Crystal record: MnCo2S4 (P-1)

This crystal was built from MnCr2S4 (C2/m) by replacing Cr by Co.

How was it computed?
PBEsol: plane-wave DFT (VASP), gave the structure
SevenNet-0: machine-learned potential, relaxed for itself

Computing times, on virtual CPUs of a shared AMD EPYC server
Method | k-points | One run
PBEsol (VASP) | 6×5×5 | not given
OFR2 (VASP) | 6×5×5 | not given
r2SCAN (our DFT code) | 6×5×5 | 57 s on 2 CPUs
HSE06 (VASP) | 3×3×3 | not given
SevenNet-0 | n/a | under 1 s on 1 CPU
One run is the wall time to compute the 14-atom cell from scratch, at fixed geometry with those k-points, plus any analysis of its bands, orbitals and charges, which differs between methods.

To within 0.02 Å, the relaxed crystal has the higher symmetry C2/m. In a test of crystals so near a higher symmetry, about one in twenty had stopped over 1 meV per atom short of its minimum. The formation energy's elemental references include antiferromagnetic fcc Mn and the S8 molecule. Bulk MnCo2S4 was computed with one antiparallel order, which can lower its symmetry. At its relaxed geometry under PBEsol, the parallel order ends about 80 meV per magnetic atom lower, so the moment, gap and stability given are not the ground state's.

Where are the atoms?
data_MnCo2S4
_symmetry_space_group_name_H-M 'P-1'
_symmetry_Int_Tables_number 2
_cell_length_a 5.755
_cell_length_b 5.892
_cell_length_c 6.515
_cell_angle_alpha 106.09
_cell_angle_beta 90.02
_cell_angle_gamma 117.71
loop_
_atom_site_label
_atom_site_fract_x
_atom_site_fract_y
_atom_site_fract_z
S1 0.4468 0.2469 0.0618
S2 0.4465 0.2468 0.5618
S3 0.0249 0.7285 0.182
S4 0.0249 0.7286 0.6817
Co1 0.2861 0.5357 0.1337
Co2 0.286 0.5358 0.6336
Mn1 0 0 0
Mn2 0 0 0.5

What does the calculation predict?
Method | Formation energy (eV/atom) | Spin moment per atom (μB) | Volume per atom (Å³) | Bulk modulus (GPa)
PBEsol | −0.577 | 0.01 | 13.27 | n/a
SevenNet-0 | −0.486 | n/a | 14.01 | 64

It has no band gap in PBEsol, and the states at the Fermi level are mainly Mn d and Co d. r2SCAN in our DFT code disagrees on the volume per atom, giving 15.72 Å³. LDA in our DFT code has no result, as its electronic state failed the program's own checks. The hybrid HSE06 in our DFT code has no result, as its electronic state failed the program's own checks.

What is known of its stability?
At 0 K, r2SCAN in our DFT code finds no imaginary vibration at the zone centre.